Monoclinic Ta4NbCrC4 from first principles

This crystal was derived from Ta4NbVC4 (C2/m; itself made from Ta2VC2 by substitution) by replacing V by Cr.

How was it computed?
We optimised the atoms and lattice with plane-wave PBE in VASP, keeping the symmetry. For comparison we relaxed it with the machine-learned potential PET-OMat-S.

Computing times, on virtual CPUs of a shared server
Method | k-points | One run
PBE (VASP) | 10×6×10 | 3.6 min on 12 CPUs
PET-OMat-S | n/a | under 1 s on 1 CPU
One run is the wall time to compute the 10-atom cell from scratch, at fixed geometry with those k-points, plus any analysis of its bands, orbitals and charges, which differs between methods.

The density of states is a broadened average over interpolated bands, and can be 20% or more from the value at the Fermi level itself. The formation energy's elemental references include diamond-cubic C. The spins were started parallel, and another order may lie lower.

Where are the atoms?
The crystal is monoclinic (C2/m). Its primitive cell in POSCAR format:
Ta4NbCrC4
1.0
0 3.1425 0
-0.6733 0 5.3629
7.4035 -1.5713 -0.0029
C Cr Nb Ta
4 1 1 4
Direct
0.5872 0.2014 0.1744
0.9149 0.3107 0.8297
0.0851 0.6893 0.1703
0.4128 0.7986 0.8256
0.5 0.5 0
0 0 0
0.3326 0.1133 0.6653
0.166 0.3913 0.332
0.834 0.6087 0.668
0.6674 0.8867 0.3347

What does the calculation predict?
Formation energy (eV/atom): PBE gives −0.465, PET-OMat-S gives −0.451
Spin moment per atom (μB): PBE gives 0.16
Volume per atom (Å³): PBE gives 12.48, PET-OMat-S gives 12.50
Bulk modulus (GPa): PET-OMat-S gives 243
Density of states at E_F (states/eV per atom): PBE gives 0.42

It has no band gap in PBE, and the states at the Fermi level are mainly Ta d and Cr d. Local-orbital PBE in the program CP2K has no result, as it failed a test of convergence.

What is known of its stability?
At 0 K, PET-OMat-S finds no imaginary vibration in a supercell of 80 atoms.